Crystal record: CuAlTe2 (Amm2)

This crystal was built from LiAlTe2 (Amm2; itself made from SnSe by substitution) by replacing Li by Cu.

Method
Quantum ESPRESSO relaxed the cell in PBE+D3(BJ), with GBRV 1.5 ultrasoft PBE pseudopotentials, cutoffs of 50 Ry for the orbitals and 400 Ry for the density, and Gaussian smearing of 0.1 eV. A copy was also relaxed with r2SCAN+D3(BJ)-ATM (our DFT code).

Computing times, on virtual CPUs of a shared Intel Xeon (Granite Rapids) server
Method | k-points | One run
PBE+D3(BJ) (Quantum ESPRESSO) | 10×10×10 | 2.5 min on 6 CPUs
r2SCAN+D3(BJ)-ATM (our DFT code) | 10×10×10 | not given
One run is the wall time to compute the 4-atom cell from scratch, at fixed geometry with those k-points, plus any analysis of its bands, orbitals and charges, which differs between methods.

A machine-learned potential finds that this structure, once disturbed, distorts and gains at least 68 meV per atom. The density of states is a broadened average over interpolated bands, and can be 20% or more from the value at the Fermi level itself. The Fermi velocity is from interpolated bands, which at times puts it 10 to 20% too low.

Structure
The crystal is orthorhombic (Amm2). Its primitive cell in POSCAR format:
CuAlTe2
1.0
3.7499 0 0
0 1.8642 6.8247
0 -1.8642 6.8247
Cu Al Te
1 1 2
Direct
0.5 0.181 0.181
0 0.8148 0.8148
0 0.6228 0.6228
0.5 0.3813 0.3813

Properties
Property | Method and value
Formation energy (eV/atom) | PBE+D3(BJ) gives −0.050, r2SCAN+D3(BJ)-ATM gives −0.124
Volume per atom (Å³) | PBE+D3(BJ) gives 23.85, r2SCAN+D3(BJ)-ATM gives 25.19
Density of states at E_F (states/eV per atom) | PBE+D3(BJ) gives 0.24, r2SCAN+D3(BJ)-ATM gives 0.21
Mean Fermi velocity (10⁵ m/s) | PBE+D3(BJ) gives 8.7, r2SCAN+D3(BJ)-ATM gives 9.2

It has no band gap in PBE+D3(BJ).

Experiment
A sample of this composition has been made, with a cell that fits I-42d (quoted by Xiong et al., 2025).